Relaxed structures: TiTaRe2

Biaxial strain was applied to TiTaRe2 in the (010) plane. Positive strain is tensile. Indices refer to the conventional cell of the ordered crystal (Pmmm). On the tetragonal axes of the simpler crystal in which Ti and Re aren't told apart, (010) is of the type {100}. The atoms and the rest of the lattice relaxed, so that the only stress is the imposed one.

TiTaRe2 (Pmmm), -1% biaxial strain in the (010) plane, relaxed in PBEsol (VASP):
{"group": "Pmmm", "cell": {"a": 3.091, "b": 4.395, "c": 4.458}, "sites": [["Re", "1f", 0.5, 0.5, 0], ["Re", "1g", 0, 0.5, 0.5], ["Ta", "1a", 0, 0, 0], ["Ti", "1d", 0.5, 0, 0.5]]}

TiTaRe2 (Pmmm), +1% biaxial strain in the (010) plane, relaxed in PBEsol (VASP):
{"group": "Pmmm", "cell": {"a": 3.153, "b": 4.318, "c": 4.548}, "sites": [["Re", "1f", 0.5, 0.5, 0], ["Re", "1g", 0, 0.5, 0.5], ["Ta", "1a", 0, 0, 0], ["Ti", "1d", 0.5, 0, 0.5]]}

TiTaRe2 (Pmmm), +2% biaxial strain in the (010) plane, relaxed in PBEsol (VASP):
{"group": "Pmmm", "cell": {"a": 3.184, "b": 4.28, "c": 4.593}, "sites": [["Re", "1f", 0.5, 0.5, 0], ["Re", "1g", 0, 0.5, 0.5], ["Ta", "1a", 0, 0, 0], ["Ti", "1d", 0.5, 0, 0.5]]}

TiTaRe2 (Pmmm), +2% biaxial strain in the (010) plane, other dimensions held, relaxed in PBEsol (VASP):
{"group": "Pmmm", "cell": {"a": 3.184, "b": 4.356, "c": 4.593}, "sites": [["Re", "1f", 0.5, 0.5, 0], ["Re", "1g", 0, 0.5, 0.5], ["Ta", "1a", 0, 0, 0], ["Ti", "1d", 0.5, 0, 0.5]]}
